Crystal record: CaCoNiAs2 (I-4m2)

The starting structure is that of SrNi2As2 (I4/mmm), with half of the Ni replaced by Co and Sr replaced by Ca in one ordered arrangement.

How was it computed?
Structure relaxed by PBEsol in the program VASP. Relaxed separately: the machine-learned potential MACE-MPA-0.

Computing times, on virtual CPUs of a shared server
Method | k-points | One run
PBEsol (VASP) | 9×9×9 | 1.9 min on 2 CPUs
MACE-MPA-0 | n/a | under 1 s on 1 CPU
One run is the wall time to compute the 5-atom cell from scratch, at fixed geometry with those k-points, plus any analysis of its bands, orbitals and charges, which differs between methods.

The density of states is a broadened average over interpolated bands, and can be 20% or more from the value at the Fermi level itself. Bulk CaCoNiAs2 was computed with parallel spins. At its relaxed geometry under PBEsol, the lower of two antiparallel starts ends within 15 meV per magnetic atom, so the true order is left open.

Where are the atoms?
{"space_group": "I-4m2 (No. 119)", "abc_angstrom": [3.987, 3.987, 10.021], "angles": [90, 90, 90], "sites": [["Ca", "2a", 0, 0, 0], ["Co", "2c", 0, 0.5, 0.25], ["Ni", "2d", 0.5, 0, 0.25], ["As", "4e", 0, 0, 0.3682]]}

What is known of its stability?
At 0 K, MACE-MPA-0 finds no imaginary vibration in a supercell of 40 atoms.

What does the calculation predict?
Formation energy (eV/atom): PBEsol gives −0.659, MACE-MPA-0 gives −0.615
Spin moment per atom (μB): PBEsol gives 0.18
Volume per atom (Å³): PBEsol gives 15.93, MACE-MPA-0 gives 16.59
Bulk modulus (GPa): MACE-MPA-0 gives 73
Density of states at E_F (states/eV per atom): PBEsol gives 0.77

It has no band gap in PBEsol, and the states at the Fermi level are mainly Co d and Ni d.